Crystal record: AlRuNi2C (P4/mmm)

AlRuNi2C was modelled from MgFeNi2C (P4/mmm) by replacing Mg by Al, then replacing Fe by Ru.

Method
We optimised the atoms and lattice with plane-wave r2SCAN in our DFT code, keeping the symmetry. For comparison we relaxed it with the hybrid HSE06 (our DFT code) and PBEsol (our DFT code).

Computing times, on virtual CPUs of a shared AMD EPYC server
Method | k-points | One run
r2SCAN (our DFT code) | 10×10×10 | 47 s on 1 CPU
r2SCAN (VASP) | 10×10×10 | not given
PBEsol (our DFT code) | 10×10×10 | 32 s on 1 CPU
MS1 (VASP) | 10×10×10 | not given
r2SCAN (our DFT code, second run) | 10×10×10 | 25 s on 1 CPU
HSE06 (our DFT code) | 8×8×8 | 59 s on 2 CPUs
PBEsol+DMFT (w2dynamics) | 16×16×16 | not given
One run is the wall time to compute the 5-atom cell from scratch, at fixed geometry with those k-points, plus any analysis of its bands, orbitals and charges, which differs between methods. DMFT's k-points and times are for primitive cells, which can have fewer atoms, and one run covers its bands and all the iterations of its loop.

A machine-learned potential finds that this structure, once disturbed, distorts and gains at least 7 meV per atom. The properties listed below are for a state with no moment on Ni. The formation energy's elemental references include diamond-cubic C. HSE06 tends to make a metal's bands too wide and its moments too large, so a GGA is often nearer to measurement. The density of states is a broadened average over interpolated bands, and can be 20% or more from the value at the Fermi level itself.

Structure
{"space_group": "P4/mmm (No. 123)", "abc_angstrom": [3.764, 3.764, 3.954], "angles": [90, 90, 90], "sites": [["C", "1d", 0.5, 0.5, 0.5], ["Al", "1a", 0, 0, 0], ["Ru", "1c", 0.5, 0.5, 0], ["Ni", "2e", 0, 0.5, 0.5]]}

Properties
Property | Method and value
Formation energy (eV/atom) | r2SCAN gives −0.209, HSE06 gives −0.275, PBEsol gives −0.224
Volume per atom (Å³) | r2SCAN gives 11.20, HSE06 gives 11.08, PBEsol gives 11.10
Bulk modulus (GPa) | PBEsol gives 242
Density of states at E_F (states/eV per atom) | r2SCAN gives 0.47, HSE06 gives 0.30, PBEsol gives 0.50
Shear modulus (GPa) | PBEsol gives 103
Debye temperature from elasticity (K) | PBEsol gives 547

It has no band gap in r2SCAN, and the states at the Fermi level are mainly Ni d and Ru d. It has none in HSE06 either. Dynamical mean-field theory (PBEsol+DMFT in w2dynamics; U = 8.5 eV and J = 0.93 eV on Ni d; U = 4.7 eV and J = 0.62 eV on Ru d) describes the paramagnet at 600 K. Such results depend on U and J. The paramagnet is a Fermi liquid. It has a mass enhancement of 1.2 and no large unscreened d moment.

Stability
At 0 K, the machine-learned potential PET-OMat-S finds it unstable, with imaginary vibration in a supercell of 40 atoms (down to 64i cm⁻¹).